Crystal record: Na2ZrCl6 (R-3)

The starting structure is a calculated one, made by putting other elements into a structure from the Materials Project or the Crystallography Open Database and relaxing it with the learned potential PET-OMat.

Method
Structure relaxed by r2SCAN+D3(BJ) in our DFT code. Also run on that structure: G0W0@r2SCAN (VASP). Relaxed separately: rVV10 (our DFT code).

Computing times, on virtual CPUs of a shared AMD EPYC server
Method | k-points | One run
r2SCAN+D3(BJ) (our DFT code) | 5×5×5 | 36 s on 1 CPU
r2SCAN+D3(BJ) (VASP) | 5×5×5 | not given
rVV10 (our DFT code) | 5×5×5 | 22 s on 1 CPU
r2SCAN+D3(BJ)-ATM (our DFT code) | 5×5×5 | 20 s on 1 CPU
MS-PBEl (VASP) | 5×5×5 | not given
HSE06+D3(BJ) (our DFT code) | 3×3×3 | 42 s on 1 CPU
HSEsol (our DFT code) | 3×3×3 | 44 s on 1 CPU
G0W0@r2SCAN (VASP) | 3×3×3 | not given
evGW0@r2SCAN (VASP) | 3×3×3 | not given
One run is the wall time to compute the 9-atom cell from scratch, at fixed geometry with those k-points, plus any analysis of its bands, orbitals and charges, which differs between methods. Semilocal runs correct the energies, forces and stresses of HSE06+D3(BJ) (our DFT code) and HSEsol (our DFT code) for a coarse k-mesh, and a single run's time leaves them out.

The G0W0@r2SCAN gap is rough, as its basis and k-mesh aren't fully converged.

Properties
Property | Method and value
Band gap (eV) | r2SCAN+D3(BJ) gives 4.03, G0W0@r2SCAN gives 6.39, rVV10 gives 3.42
Formation energy (eV/atom) | r2SCAN+D3(BJ) gives −2.179, rVV10 gives −2.043
Volume per atom (Å³) | r2SCAN+D3(BJ) gives 25.59, rVV10 gives 25.58
Bulk modulus (GPa) | rVV10 gives 16
Harmonic-mean hole mass (m_e) | r2SCAN+D3(BJ) gives 1.28, rVV10 gives 1.09
Shear modulus (GPa) | rVV10 gives 9

In r2SCAN+D3(BJ) the gap is nearly direct; the valence edge is mainly Cl p; the conduction edge is mainly Zr d. The self-consistent evGW0@r2SCAN in the program VASP gives a band gap of 6.84 eV.

Stability
At 0 K, rVV10 finds no imaginary vibration at the zone centre.

Structure
data_Na2ZrCl6
_symmetry_space_group_name_H-M 'R-3'
_symmetry_Int_Tables_number 148
_cell_length_a 6.799
_cell_length_b 6.799
_cell_length_c 17.259
_cell_angle_alpha 90
_cell_angle_beta 90
_cell_angle_gamma 120
loop_
_atom_site_label
_atom_site_fract_x
_atom_site_fract_y
_atom_site_fract_z
Na1 0 0 0.3252
Cl1 0.0149 0.3068 0.0819
Zr1 0 0 0

Na has 6 Cl at 2.77 to 2.79 Å; Zr has 6 Cl at 2.48 Å.